Relaxed structures: CSi2

Biaxial strain was applied to CSi2 in the (100) plane. Positive strain is tensile. The atoms and the rest of the lattice relaxed, so that the only stress is the imposed one.

CSi2 (C2/m), -0.8% biaxial strain in the (100) plane, relaxed in PBE (VASP):
{"group": "C2/m", "cell": {"a": 11.313, "b": 3.207, "c": 4.851, "beta": 115.38}, "sites": [["C", "4i", 0.0618, 0.5, 0.1567], ["Si", "4i", 0.0776, 0, 0.3964], ["Si", "4i", 0.2313, 0.5, 0.1494]]}

CSi2 (C2/m), -1.6% biaxial strain in the (100) plane, relaxed in PBE (VASP):
{"group": "C2/m", "cell": {"a": 11.347, "b": 3.181, "c": 4.812, "beta": 115.07}, "sites": [["C", "4i", 0.0617, 0.5, 0.9671], ["Si", "4i", 0.0779, 0, 0.7579], ["Si", "4i", 0.231, 0.5, 0.3113]]}

CSi2 (C2/m), -2.4% biaxial strain in the (100) plane, relaxed in PBE (VASP):
{"group": "C2/m", "cell": {"a": 11.386, "b": 3.155, "c": 4.773, "beta": 114.7}, "sites": [["C", "4i", 0.0617, 0.5, 0.9675], ["Si", "4i", 0.0781, 0, 0.7567], ["Si", "4i", 0.2306, 0.5, 0.309]]}

CSi2 (C2/m), -2.4% biaxial strain in the (100) plane, other dimensions held, relaxed in PBE (VASP):
{"group": "C2/m", "cell": {"a": 11.231, "b": 3.155, "c": 4.773, "beta": 115.11}, "sites": [["C", "4i", 0.0617, 0.5, 0.1567], ["Si", "4i", 0.0779, 0, 0.398], ["Si", "4i", 0.231, 0.5, 0.1513]]}
